Relaxed structures: TiSiO4

Films of TiSiO4 with (10-10) faces were cut to different thicknesses. Each has the bulk's composition, and bare surfaces. Indices refer to the conventional cell of the ordered crystal (P63mc). The in-plane lattice was held at the bulk's, and all atoms relaxed.

TiSiO4 (P63mc), relaxed in PBEsol+U (Quantum ESPRESSO):
{"group": "P6_3mc", "cell": {"a": 5.612, "c": 9.149}, "sites": [["O", "2b", "1/3", "2/3", 0.26], ["O", "6c", 0.0181, 0.509, 0.4967], ["Si", "2b", "1/3", "2/3", 0.4376], ["Ti", "2b", "1/3", "2/3", 0.0622]]}

TiSiO4 (P63mc), relaxed in r2SCAN+rVV10 (VASP):
{"group": "P6_3mc", "cell": {"a": 5.584, "c": 9.096}, "sites": [["O", "2b", "1/3", "2/3", 0.2598], ["O", "6c", 0.0179, 0.5089, 0.4968], ["Si", "2b", "1/3", "2/3", 0.4376], ["Ti", "2b", "1/3", "2/3", 0.0621]]}

The (10-10) surface of TiSiO4 (P63mc), 4.8 Å film, relaxed in HSE06 (VASP):
12
Lattice="5.5715 0 0 0 9.0809 0 0 0 17.6828" pbc="T T F"
O 2.786 4.302 6.846
O 2.786 6.735 8.114
Ti 2.786 8.474 8.075
Si 2.786 5.053 8.173
O 1.301 0.204 8.488
O 4.271 0.204 8.488
O 1.485 4.745 9.194
O 4.087 4.745 9.194
Si 0 0.513 9.509
O 0 2.194 9.568
Ti 0 3.934 9.608
O 0 8.842 10.837

The (10-10) surface of TiSiO4 (P63mc), 4.8 Å film, relaxed in PBEsol (VASP):
12
Lattice="5.5945 0 0 0 9.1211 0 0 0 17.6828" pbc="T T F"
O 2.797 4.431 6.758
Ti 2.797 8.502 8.006
Si 2.797 5.077 8.158
O 2.797 6.766 8.182
O 1.308 0.154 8.52
O 4.286 0.154 8.52
O 1.489 4.714 9.163
O 4.105 4.714 9.163
Si 0 0.516 9.525
O 0 2.206 9.501
Ti 0 3.941 9.677
O 0 8.992 10.925

The (10-10) surface of TiSiO4 (P63mc), 4.8 Å film, relaxed in r2SCAN (VASP):
12
Lattice="5.5905 0 0 0 9.1091 0 0 0 17.6828" pbc="T T F"
O 2.795 4.337 6.859
Ti 2.795 8.498 8.019
O 2.795 6.75 8.141
Si 2.795 5.07 8.203
O 1.302 0.198 8.465
O 4.289 0.198 8.465
O 1.494 4.753 9.217
O 4.097 4.753 9.217
Si 0 0.515 9.48
O 0 2.195 9.542
Ti 0 3.944 9.664
O 0 8.891 10.824

The (10-10) surface of TiSiO4 (P63mc), 4.8 Å film, relaxed in r2SCAN+rVV10 (VASP):
12
Lattice="5.5815 0 0 0 9.0933 0 0 0 17.6828" pbc="T T F"
O 2.791 4.313 6.879
Ti 2.791 8.485 8.005
O 2.791 6.737 8.137
Si 2.791 5.059 8.216
O 1.3 0.206 8.449
O 4.281 0.206 8.449
O 1.491 4.753 9.234
O 4.091 4.753 9.234
Si 0 0.512 9.467
O 0 2.191 9.546
Ti 0 3.938 9.678
O 0 8.86 10.803
